Relaxed structures: Sb2Te3

In Sb2Te3, one Sb atom in 14 was replaced by Be, Er or Lu. All runs used one cell of 35 atoms, in which the atoms and the lattice relaxed.

Be substituting for Sb in Sb2Te3 (R-3m), 1 in 14, relaxed in r2SCAN+D3(BJ) (our DFT code):
{"group": "R3", "cell": {"a": 11.226, "c": 31.085}, "sites": [["Be", "3a", 0, 0, 0.281], ["Sb", "3a", 0, 0, 0.1116], ["Sb", "9b", 0.037, 0.7986, 0.7761], ["Sb", "9b", 0.0464, 0.8061, 0.9854], ["Sb", "9b", 0.139, 0.4278, 0.1145], ["Sb", "9b", 0.1462, 0.4228, 0.3186], ["Te", "3a", 0, 0, 0.5022], ["Te", "3a", 0, 0, 0.7143], ["Te", "3a", 0, 0, 0.9307], ["Te", "9b", 0.0458, 0.8138, 0.382], ["Te", "9b", 0.0473, 0.8091, 0.167], ["Te", "9b", 0.0508, 0.8122, 0.5967], ["Te", "9b", 0.142, 0.4284, 0.7149], ["Te", "9b", 0.1449, 0.43, 0.5001], ["Te", "9b", 0.1512, 0.439, 0.9315]]}

Be substituting for Sb in Sb2Te3 (R-3m), 1 in 14, relaxed in rVV10 (our DFT code):
{"group": "R3", "cell": {"a": 11.504, "c": 30.955}, "sites": [["Be", "3a", 0, 0, 0.4219], ["Sb", "3a", 0, 0, 0.2558], ["Sb", "9b", 0.0363, 0.7981, 0.9205], ["Sb", "9b", 0.0467, 0.8062, 0.1267], ["Sb", "9b", 0.1388, 0.4275, 0.2592], ["Sb", "9b", 0.147, 0.4225, 0.4597], ["Te", "3a", 0, 0, 0.0707], ["Te", "3a", 0, 0, 0.6479], ["Te", "3a", 0, 0, 0.857], ["Te", "9b", 0.0459, 0.8136, 0.5248], ["Te", "9b", 0.0474, 0.8089, 0.3125], ["Te", "9b", 0.0517, 0.8123, 0.7366], ["Te", "9b", 0.1421, 0.4279, 0.8576], ["Te", "9b", 0.1444, 0.4304, 0.6458], ["Te", "9b", 0.1535, 0.442, 0.0721]]}

Be substituting for Sb in Sb2Te3 (R-3m), 1 in 14, relaxed in HSE06+D3(BJ) (VASP):
{"group": "R3", "cell": {"a": 10.996, "c": 29.834}, "sites": [["Be", "3a", 0, 0, 0.429], ["Sb", "3a", 0, 0, 0.2562], ["Sb", "9b", 0.0366, 0.7985, 0.9199], ["Sb", "9b", 0.0457, 0.8056, 0.127], ["Sb", "9b", 0.14, 0.4279, 0.2582], ["Sb", "9b", 0.1457, 0.4227, 0.4599], ["Te", "3a", 0, 0, 0.0698], ["Te", "3a", 0, 0, 0.6483], ["Te", "3a", 0, 0, 0.8573], ["Te", "9b", 0.045, 0.8182, 0.5232], ["Te", "9b", 0.0477, 0.8085, 0.3134], ["Te", "9b", 0.0503, 0.8118, 0.7358], ["Te", "9b", 0.1418, 0.4286, 0.858], ["Te", "9b", 0.1429, 0.4314, 0.6456], ["Te", "9b", 0.1532, 0.4401, 0.0721]]}

Lu substituting for Sb in Sb2Te3 (R-3m), 1 in 14, relaxed in r2SCAN+D3(BJ) (our DFT code):
{"group": "R3", "cell": {"a": 11.329, "c": 31.048}, "sites": [["Lu", "3a", 0, 0, 0.6786], ["Sb", "3a", 0, 0, 0.8893], ["Sb", "9b", 0.0461, 0.2384, 0.3502], ["Sb", "9b", 0.0494, 0.2387, 0.5553], ["Sb", "9b", 0.1436, 0.7161, 0.6834], ["Sb", "9b", 0.1474, 0.7184, 0.8884], ["Te", "3a", 0, 0, 0.0706], ["Te", "3a", 0, 0, 0.2854], ["Te", "3a", 0, 0, 0.5004], ["Te", "9b", 0.0469, 0.2376, 0.9523], ["Te", "9b", 0.047, 0.2359, 0.7358], ["Te", "9b", 0.0482, 0.2384, 0.1678], ["Te", "9b", 0.1421, 0.7129, 0.071], ["Te", "9b", 0.1434, 0.7148, 0.5008], ["Te", "9b", 0.1468, 0.7138, 0.2869]]}

Lu substituting for Sb in Sb2Te3 (R-3m), 1 in 14, relaxed in rVV10 (our DFT code):
{"group": "R3", "cell": {"a": 11.606, "c": 30.799}, "sites": [["Lu", "3a", 0, 0, 0.4636], ["Sb", "3a", 0, 0, 0.2553], ["Sb", "9b", 0.0496, 0.8101, 0.1241], ["Sb", "9b", 0.0512, 0.8138, 0.9229], ["Sb", "9b", 0.1411, 0.4279, 0.4574], ["Sb", "9b", 0.1435, 0.4275, 0.2562], ["Te", "3a", 0, 0, 0.069], ["Te", "3a", 0, 0, 0.6456], ["Te", "3a", 0, 0, 0.8572], ["Te", "9b", 0.0467, 0.8136, 0.5224], ["Te", "9b", 0.0469, 0.8091, 0.7353], ["Te", "9b", 0.0477, 0.8099, 0.3118], ["Te", "9b", 0.1427, 0.4288, 0.857], ["Te", "9b", 0.1435, 0.4286, 0.6448], ["Te", "9b", 0.147, 0.4339, 0.0711]]}

Lu substituting for Sb in Sb2Te3 (R-3m), 1 in 14, relaxed in HSE06+D3(BJ) (VASP):
{"group": "R3", "cell": {"a": 11.1, "c": 29.891}, "sites": [["Lu", "3a", 0, 0, 0.3202], ["Sb", "3a", 0, 0, 0.1127], ["Sb", "9b", 0.049, 0.8099, 0.9818], ["Sb", "9b", 0.052, 0.8145, 0.7796], ["Sb", "9b", 0.1405, 0.4283, 0.3153], ["Sb", "9b", 0.1437, 0.428, 0.1128], ["Te", "3a", 0, 0, 0.5028], ["Te", "3a", 0, 0, 0.7146], ["Te", "3a", 0, 0, 0.9258], ["Te", "9b", 0.0462, 0.8089, 0.5924], ["Te", "9b", 0.0477, 0.8098, 0.1694], ["Te", "9b", 0.0478, 0.8119, 0.3802], ["Te", "9b", 0.1428, 0.4296, 0.7141], ["Te", "9b", 0.1441, 0.4303, 0.9271], ["Te", "9b", 0.1447, 0.4283, 0.5021]]}
